BiSb3As4S4 (Cm)

BiSb3As4S4 was built from BiAsSe (C2/m) by replacing 75% of the Bi by Sb in an ordered pattern, then replacing Se by S.

How was it computed?
VASP relaxed the cell in r2SCAN+D3(BJ), with PBE PAW potentials (S, As, Sb, Bi_d), a 450 eV cutoff, Gaussian smearing of 0.02 eV. A copy was also relaxed with the machine-learned potential PET-MAD-S 1.6+D3(BJ).

Computing times, on virtual CPUs of a shared Intel Xeon server
Method | k-points | One run
r2SCAN+D3(BJ) (VASP) | 5×5×5 | 4.1 min on 4 CPUs
r2SCAN+rVV10 (VASP) | 5×5×5 | 7.3 min on 2 CPUs
HSE06+D3(BJ) (VASP) | 3×3×3 | 7 min on 16 CPUs
PET-MAD-S 1.6+D3(BJ) | n/a | under 1 s on 1 CPU
One run is the wall time to compute the 12-atom cell from scratch, at fixed geometry with those k-points, plus any analysis of its bands, orbitals and charges, which differs between methods.

A machine-learned potential finds that this structure, once disturbed, distorts and gains at least 10 meV per atom. The formation energy's elemental references include the S8 molecule.

What does the calculation predict?
Formation energy (eV/atom): r2SCAN+D3(BJ) gives −0.145, PET-MAD-S 1.6+D3(BJ) gives −0.129
Volume per atom (Å³): r2SCAN+D3(BJ) gives 24.81, PET-MAD-S 1.6+D3(BJ) gives 24.59

It has no band gap in r2SCAN+D3(BJ). VdW-DF2 in the program VASP disagrees on the volume per atom, giving 29.17 Å³.

What is known of its stability?
At 0 K, PET-MAD-S 1.6+D3(BJ) finds it unstable, with imaginary vibration at the zone centre (down to 143i cm⁻¹).

Where are the atoms?
{"space_group": "Cm (No. 8)", "abc_angstrom": [20.165, 5.451, 5.611], "angles": [90, 105.15, 90], "sites": [["As", "2a", 0.9895, 0, 0.1998], ["As", "2a", 0.4892, 0, 0.7013], ["As", "2a", 0.5101, 0, 0.291], ["As", "2a", 0.0073, 0, 0.7848], ["S", "2a", 0.6725, 0, 0.8928], ["S", "2a", 0.1703, 0, 0.422], ["S", "2a", 0.8301, 0, 0.6057], ["S", "2a", 0.3299, 0, 0.1056], ["Sb", "2a", 0.8505, 0, 0.0637], ["Sb", "2a", 0.3502, 0, 0.5641], ["Sb", "2a", 0.6499, 0, 0.436], ["Bi", "2a", 0.1505, 0, 0.9332]]}